Orthorhombic Sc2ZrPdCu2Al3 from first principles

The starting structure is a calculated one from the Open Quantum Materials Database.

How was it computed?
We optimised the atoms and lattice with plane-wave r2SCAN, keeping the symmetry. For comparison we relaxed it with the hybrid HSE06 and PBEsol.

Computing times, on virtual CPUs of a shared AMD EPYC server
Method | k-points | One run
r2SCAN | 9×6×6 | 69 s on 1 CPU
PBEsol | 9×6×6 | 51 s on 1 CPU
r2SCAN+SOC | 9×6×6 | 2.2 min on 2 CPUs
HSE06 | 9×6×6 | 2.3 min on 8 CPUs
One run is the wall time to compute the 9-atom cell from scratch, at fixed geometry with those k-points, plus any analysis of its bands, orbitals and charges, which differs between methods.

The resistivity is only the part that phonons cause in a perfect, ordered crystal, by the Boltzmann equation with harmonic phonons and no thermal expansion. In tests, half of 74 compounds measured 1.1 to 2 times r2SCAN's value, or 1.2 to 2.1 times PBEsol's, in part from their defects. A quarter measured more, carbides often several times as much, and a few about a third less than was computed. The mean over directions is the inverse of the mean conductivity, and is near a polycrystal's value. HSE06 tends to make a metal's bands too wide and its moments too large, so a GGA is often nearer to measurement. The density of states is a broadened average over interpolated bands, and can be 20% or more from the value at the Fermi level itself.

Where are the atoms?
Orthorhombic, Amm2 (No. 38), with a = 3.852 Å, b = 11.751 Å, c = 6.753 Å
Al 2b (1/2, 0, 0.046), 4e (1/2, 0.3759, 0.165)
Sc 4d (0, 0.2085, 0.000)
Cu 4e (1/2, 0.1676, 0.292)
Zr 2a (0, 0, 0.374)
Pd 2a (0, 0, 0.798)

What does the calculation predict?
Formation energy (eV/atom): r2SCAN gives −0.614, HSE06 gives −0.638, PBEsol gives −0.585
Volume per atom (Å³): r2SCAN gives 16.98, HSE06 gives 17.06, PBEsol gives 16.66
Resistivity from phonons at 300 K (mean over directions), in μΩ cm: r2SCAN gives 57.3, PBEsol gives 56.2
Density of states at E_F (states/eV per atom): r2SCAN gives 0.64, HSE06 gives 0.37, PBEsol gives 0.63
Highest phonon at Γ (cm⁻¹): PBEsol gives 328

It has no band gap in r2SCAN. It has none in HSE06 either.

What is known of its stability?
At 0 K, r2SCAN finds no imaginary vibration in a supercell of 144 atoms, though PBEsol finds almost no stiffness against one strain.